Relaxed structures: BaPd5Ga2

Films of BaPd5Ga2 were cut with (010) or (100) faces. Each has the bulk's composition, and bare surfaces. Indices refer to the conventional cell of the ordered crystal (Immm). The in-plane lattice was held at the bulk's, and all atoms relaxed.

The (010) surface of BaPd5Ga2 (Immm), 10.6 Å film, relaxed in r2SCAN:
24
Lattice="4.0377 0 0 0 10.3189 0 0 0 22.8228" pbc="T T F"
Pd 2.019 1.394 6.6
Pd 2.019 8.925 6.6
Ga 0 2.395 7.724
Ga 0 7.924 7.724
Ba 2.019 5.159 8.008
Pd 0 0 8.086
Pd 2.019 1.644 9.234
Pd 2.019 8.675 9.234
Pd 0 3.617 10.008
Pd 0 6.702 10.008
Ba 0 0 11.411
Ga 2.019 2.748 11.411
Pd 2.019 5.159 11.411
Ga 2.019 7.571 11.411
Pd 0 3.617 12.815
Pd 0 6.702 12.815
Pd 2.019 1.644 13.589
Pd 2.019 8.675 13.589
Pd 0 0 14.737
Ba 2.019 5.159 14.814
Ga 0 2.395 15.099
Ga 0 7.924 15.099
Pd 2.019 1.394 16.223
Pd 2.019 8.925 16.223

The (010) surface of BaPd5Ga2 (Immm), 10.6 Å film, relaxed in PBEsol:
24
Lattice="3.9676 0 0 0 10.2003 0 0 0 22.8228" pbc="T T F"
Pd 1.984 1.378 6.606
Pd 1.984 8.823 6.606
Ga 0 2.395 7.73
Ga 0 7.805 7.73
Ba 1.984 5.1 8.047
Pd 0 0 8.077
Pd 1.984 1.6 9.237
Pd 1.984 8.601 9.237
Pd 0 3.593 10.011
Pd 0 6.608 10.011
Ba 0 0 11.411
Ga 1.984 2.691 11.411
Pd 1.984 5.1 11.411
Ga 1.984 7.509 11.411
Pd 0 3.593 12.812
Pd 0 6.608 12.812
Pd 1.984 1.6 13.586
Pd 1.984 8.601 13.586
Pd 0 0 14.746
Ba 1.984 5.1 14.776
Ga 0 2.395 15.093
Ga 0 7.805 15.093
Pd 1.984 1.378 16.217
Pd 1.984 8.823 16.217

The (100) surface of BaPd5Ga2 (Immm), 9.9 Å film, relaxed in r2SCAN:
40
Lattice="10.3189 0 0 0 7.1137 0 0 0 20.9364" pbc="T T F"
Ba 5.159 3.557 6.163
Ga 2.692 0 6.432
Ga 7.627 0 6.432
Pd 5.159 0 6.614
Pd 1.419 2.124 6.64
Pd 8.9 2.124 6.64
Pd 1.419 4.99 6.64
Pd 8.9 4.99 6.64
Pd 3.652 1.386 8.417
Pd 6.667 1.386 8.417
Ga 2.448 3.557 8.388
Ga 7.871 3.557 8.388
Pd 3.652 5.728 8.417
Pd 6.667 5.728 8.417
Ba 0 0 8.484
Pd 0 3.557 8.667
Ga 2.784 0 10.468
Pd 5.159 0 10.468
Ga 7.535 0 10.468
Pd 1.706 2.201 10.468
Pd 8.612 2.201 10.468
Ba 5.159 3.557 10.468
Pd 1.706 4.913 10.468
Pd 8.612 4.913 10.468
Pd 0 3.557 12.269
Ba 0 0 12.452
Pd 3.652 1.386 12.519
Pd 6.667 1.386 12.519
Ga 2.448 3.557 12.549
Ga 7.871 3.557 12.549
Pd 3.652 5.728 12.519
Pd 6.667 5.728 12.519
Pd 5.159 0 14.322
Pd 1.419 2.124 14.296
Pd 8.9 2.124 14.296
Pd 1.419 4.99 14.296
Pd 8.9 4.99 14.296
Ga 2.692 0 14.505
Ga 7.627 0 14.505
Ba 5.159 3.557 14.773

The (100) surface of BaPd5Ga2 (Immm), 9.9 Å film, relaxed in PBEsol:
40
Lattice="10.2003 0 0 0 7.1011 0 0 0 20.9364" pbc="T T F"
Ba 5.1 3.551 6.246
Ga 2.64 0 6.485
Ga 7.561 0 6.485
Pd 5.1 0 6.649
Pd 1.399 2.129 6.706
Pd 8.802 2.129 6.706
Pd 1.399 4.972 6.706
Pd 8.802 4.972 6.706
Ga 2.451 3.551 8.434
Ga 7.75 3.551 8.434
Ba 0 0 8.511
Pd 3.626 1.381 8.452
Pd 6.574 1.381 8.452
Pd 3.626 5.721 8.452
Pd 6.574 5.721 8.452
Pd 0 3.551 8.684
Ga 2.725 0 10.468
Pd 5.1 0 10.468
Ga 7.475 0 10.468
Pd 1.654 2.195 10.468
Pd 8.546 2.195 10.468
Ba 5.1 3.551 10.468
Pd 1.654 4.906 10.468
Pd 8.546 4.906 10.468
Pd 0 3.551 12.253
Ba 0 0 12.425
Pd 3.626 1.381 12.485
Pd 6.574 1.381 12.485
Ga 2.451 3.551 12.503
Ga 7.75 3.551 12.503
Pd 3.626 5.721 12.485
Pd 6.574 5.721 12.485
Pd 1.399 2.129 14.23
Pd 8.802 2.129 14.23
Pd 1.399 4.972 14.23
Pd 8.802 4.972 14.23
Pd 5.1 0 14.287
Ga 2.64 0 14.452
Ga 7.561 0 14.452
Ba 5.1 3.551 14.69
